Relaxed structures from a DFT study of I on As's site in GaAs (F-43m)

They can include metastable forms and reference structures, such as a clean host or a free molecule. Learned potentials proposed many of the starting structures, and made any amorphous part.

A periodic cell (As26Ga27I), relaxed in DD-RSH-CAM:
54
Lattice="-8.502 0 8.502 0 8.502 8.502 -8.502 8.502 0" pbc="T T T"
Ga -5.671 2.857 2.828
Ga -8.496 5.67 2.852
Ga -0.122 2.985 2.964
Ga -4.815 7.599 3.68
As -4.274 4.299 4.222
As -7.175 7.098 4.282
As -9.948 9.932 4.262
Ga -2.867 2.886 5.633
Ga -5.731 5.674 5.663
Ga -8.528 8.511 5.682
Ga -5.659 11.333 5.673
As -7.148 4.237 7.093
As -9.943 7.102 7.058
As -4.294 7.109 7.066
As -12.743 9.933 7.053
As -7.107 9.942 7.078
As -9.935 12.784 7.066
Ga -5.542 2.987 8.373
Ga -0.134 8.405 8.364
Ga -14.148 5.67 8.506
Ga -8.516 5.694 8.483
Ga -2.861 5.71 8.467
Ga -11.318 8.514 8.47
Ga -5.687 8.519 8.489
Ga -8.512 11.373 8.488
As -12.715 7.098 9.823
As -9.9 4.232 9.854
As -7.101 7.107 9.901
As -9.922 9.943 9.893
As -4.273 9.943 9.899
As -12.73 12.79 9.937
As -7.089 12.778 9.912
As -9.933 15.584 9.929
I -15.409 9.743 10.098
Ga -11.334 5.67 11.264
Ga -5.684 5.708 11.317
Ga -8.514 8.518 11.315
Ga -2.856 8.537 11.308
Ga -11.328 11.335 11.339
As -9.938 7.107 12.707
As -7.103 9.943 12.726
As -12.793 9.992 12.707
As -9.938 12.768 12.734
As -12.761 15.618 12.742
As -15.563 12.791 12.777
Ga -8.534 5.711 14.14
Ga -11.393 8.522 14.112
Ga -5.693 8.537 14.143
Ga -8.527 11.339 14.141
Ga -11.354 14.179 14.151
As -9.951 9.942 15.548
As -12.767 12.765 15.568
As -15.573 15.584 15.57
Ga -11.358 11.337 16.977
